Relaxed structures: InSb

Films of InSb with (110) faces were cut to different thicknesses. Each has the bulk's composition, and bare surfaces. The in-plane lattice was held at the bulk's, and all atoms relaxed.

The (110) surface of InSb (F-43m), 14.1 Å film, relaxed in PBE:
12
Lattice="6.6356 0 0 0 4.6921 0 0 0 24.73" pbc="T T F"
Sb 1.568 0 6.206
In 2.943 2.346 7.073
In 0.14 0 8.709
Sb 5.11 2.346 8.916
Sb 1.752 0 11.123
In 3.418 2.346 11.264
In 0.1 0 13.466
Sb 5.069 2.346 13.607
Sb 1.793 0 15.815
In 3.457 2.346 16.021
In 6.26 0 17.657
Sb 4.886 2.346 18.524
